Relaxed structures: CdZnS2

Biaxial strain was applied to CdZnS2 in the (001) plane. Positive strain is tensile. The atoms and the rest of the lattice relaxed, so that the only stress is the imposed one.

CdZnS2 (P-4m2), -1.5% biaxial strain in the (001) plane, relaxed in PBE (VASP):
{"group": "P-4m2", "cell": {"a": 3.939, "c": 5.855}, "sites": [["Cd", "1c", 0.5, 0.5, 0.5], ["S", "2g", 0, 0.5, 0.7753], ["Zn", "1a", 0, 0, 0]]}

CdZnS2 (P-4m2), -3% biaxial strain in the (001) plane, relaxed in PBE (VASP):
{"group": "P-4m2", "cell": {"a": 3.88, "c": 5.959}, "sites": [["Cd", "1c", 0.5, 0.5, 0.5], ["S", "2g", 0, 0.5, 0.775], ["Zn", "1a", 0, 0, 0]]}

CdZnS2 (P-4m2), -4.5% biaxial strain in the (001) plane, relaxed in PBE (VASP):
{"group": "P-4m2", "cell": {"a": 3.82, "c": 6.06}, "sites": [["Cd", "1c", 0.5, 0.5, 0.5], ["S", "2g", 0, 0.5, 0.7748], ["Zn", "1a", 0, 0, 0]]}

CdZnS2 (P-4m2), -4.5% biaxial strain in the (001) plane, other dimensions held, relaxed in PBE (VASP):
{"group": "P-4m2", "cell": {"a": 3.82, "c": 5.746}, "sites": [["Cd", "1c", 0.5, 0.5, 0.5], ["S", "2g", 0, 0.5, 0.7759], ["Zn", "1a", 0, 0, 0]]}
